Relaxed structures: Ag3Sn5

In Ag3Sn5, every Sn atom was replaced by Al or In. Each began in the structure of Ag3Sn5, and the atoms and the lattice relaxed within its symmetry.

Ag3Sn5 (Pmmm), unstable to distortion according to a learned potential, relaxed in PBEsol (our DFT code):
{"group": "Pmmm", "cell": {"a": 4.277, "b": 4.526, "c": 9.286}, "sites": [["Ag", "1f", 0.5, 0.5, 0], ["Ag", "2s", 0.5, 0, 0.2306], ["Sn", "1a", 0, 0, 0], ["Sn", "1c", 0, 0, 0.5], ["Sn", "1h", 0.5, 0.5, 0.5], ["Sn", "2r", 0, 0.5, 0.2352]]}

Ag3Sn5 (Pmmm), unstable to distortion according to a learned potential, relaxed in r2SCAN+SOC (our DFT code):
{"group": "Pmmm", "cell": {"a": 4.371, "b": 4.502, "c": 9.481}, "sites": [["Ag", "1f", 0.5, 0.5, 0], ["Ag", "2s", 0.5, 0, 0.222], ["Sn", "1a", 0, 0, 0], ["Sn", "1c", 0, 0, 0.5], ["Sn", "1h", 0.5, 0.5, 0.5], ["Sn", "2r", 0, 0.5, 0.2366]]}

Ag3Sn5 (Pmmm), unstable to distortion according to a learned potential, relaxed in AM05 (SIESTA):
{"group": "Pmmm", "cell": {"a": 4.309, "b": 4.536, "c": 9.305}, "sites": [["Ag", "1f", 0.5, 0.5, 0], ["Ag", "2s", 0.5, 0, 0.2336], ["Sn", "1a", 0, 0, 0], ["Sn", "1c", 0, 0, 0.5], ["Sn", "1h", 0.5, 0.5, 0.5], ["Sn", "2r", 0, 0.5, 0.2352]]}

Ag3Al5 (Pmmm), relaxed in PBEsol (our DFT code):
{"group": "Pmmm", "cell": {"a": 3.958, "b": 4.049, "c": 8.171}, "sites": [["Ag", "1f", 0.5, 0.5, 0], ["Ag", "2s", 0.5, 0, 0.2514], ["Al", "1a", 0, 0, 0], ["Al", "1c", 0, 0, 0.5], ["Al", "1h", 0.5, 0.5, 0.5], ["Al", "2r", 0, 0.5, 0.2477]]}

Ag3Al5 (Pmmm), relaxed in r2SCAN+SOC (our DFT code):
{"group": "Pmmm", "cell": {"a": 3.992, "b": 4.048, "c": 8.174}, "sites": [["Ag", "1f", 0.5, 0.5, 0], ["Ag", "2s", 0.5, 0, 0.2524], ["Al", "1a", 0, 0, 0], ["Al", "1c", 0, 0, 0.5], ["Al", "1h", 0.5, 0.5, 0.5], ["Al", "2r", 0, 0.5, 0.2492]]}

Ag3Al5 (Pmmm), relaxed in AM05 (SIESTA):
{"group": "Pmmm", "cell": {"a": 3.964, "b": 4.051, "c": 8.179}, "sites": [["Ag", "1f", 0.5, 0.5, 0], ["Ag", "2s", 0.5, 0, 0.2516], ["Al", "1a", 0, 0, 0], ["Al", "1c", 0, 0, 0.5], ["Al", "1h", 0.5, 0.5, 0.5], ["Al", "2r", 0, 0.5, 0.2488]]}

Ag3In5 (Pmmm), unstable to distortion according to a learned potential, relaxed in PBEsol (our DFT code):
{"group": "Pmmm", "cell": {"a": 4.289, "b": 4.468, "c": 8.856}, "sites": [["Ag", "1f", 0.5, 0.5, 0], ["Ag", "2s", 0.5, 0, 0.2288], ["In", "1a", 0, 0, 0], ["In", "1c", 0, 0, 0.5], ["In", "1h", 0.5, 0.5, 0.5], ["In", "2r", 0, 0.5, 0.2365]]}

Ag3In5 (Pmmm), unstable to distortion according to a learned potential, relaxed in r2SCAN+SOC (our DFT code):
{"group": "Pmmm", "cell": {"a": 4.369, "b": 4.463, "c": 8.967}, "sites": [["Ag", "1f", 0.5, 0.5, 0], ["Ag", "2s", 0.5, 0, 0.2257], ["In", "1a", 0, 0, 0], ["In", "1c", 0, 0, 0.5], ["In", "1h", 0.5, 0.5, 0.5], ["In", "2r", 0, 0.5, 0.2372]]}

Ag3In5 (Pmmm), unstable to distortion according to a learned potential, relaxed in AM05 (SIESTA):
{"group": "Pmmm", "cell": {"a": 4.322, "b": 4.474, "c": 8.876}, "sites": [["Ag", "1f", 0.5, 0.5, 0], ["Ag", "2s", 0.5, 0, 0.2324], ["In", "1a", 0, 0, 0], ["In", "1c", 0, 0, 0.5], ["In", "1h", 0.5, 0.5, 0.5], ["In", "2r", 0, 0.5, 0.2378]]}

Ag3Al5 (Pmmm), held on the lattice of Ag3Sn5, relaxed in r2SCAN (our DFT code):
{"group": "Pmmm", "cell": {"a": 4.369, "b": 4.519, "c": 9.453}, "sites": [["Ag", "1f", 0.5, 0.5, 0], ["Ag", "2s", 0.5, 0, 0.1953], ["Al", "1a", 0, 0, 0], ["Al", "1c", 0, 0, 0.5], ["Al", "1h", 0.5, 0.5, 0.5], ["Al", "2r", 0, 0.5, 0.2225]]}

Ag3Al5 (Pmmm), held on the lattice of Ag3Sn5, relaxed in PBEsol (our DFT code):
{"group": "Pmmm", "cell": {"a": 4.277, "b": 4.524, "c": 9.289}, "sites": [["Ag", "1f", 0.5, 0.5, 0], ["Ag", "2s", 0.5, 0, 0.2061], ["Al", "1a", 0, 0, 0], ["Al", "1c", 0, 0, 0.5], ["Al", "1h", 0.5, 0.5, 0.5], ["Al", "2r", 0, 0.5, 0.2346]]}

Ag3Al5 (Pmmm), held on the lattice of Ag3Sn5, relaxed in r2SCAN+SOC (our DFT code):
{"group": "Pmmm", "cell": {"a": 4.37, "b": 4.502, "c": 9.482}, "sites": [["Ag", "1f", 0.5, 0.5, 0], ["Ag", "2s", 0.5, 0, 0.1949], ["Al", "1a", 0, 0, 0], ["Al", "1c", 0, 0, 0.5], ["Al", "1h", 0.5, 0.5, 0.5], ["Al", "2r", 0, 0.5, 0.2192]]}

Ag3Al5 (Pmmm), held on the lattice of Ag3Sn5, relaxed in AM05 (SIESTA):
{"group": "Pmmm", "cell": {"a": 4.309, "b": 4.536, "c": 9.304}, "sites": [["Ag", "1f", 0.5, 0.5, 0], ["Ag", "2s", 0.5, 0, 0.2189], ["Al", "1a", 0, 0, 0], ["Al", "1c", 0, 0, 0.5], ["Al", "1h", 0.5, 0.5, 0.5], ["Al", "2r", 0, 0.5, 0.2349]]}
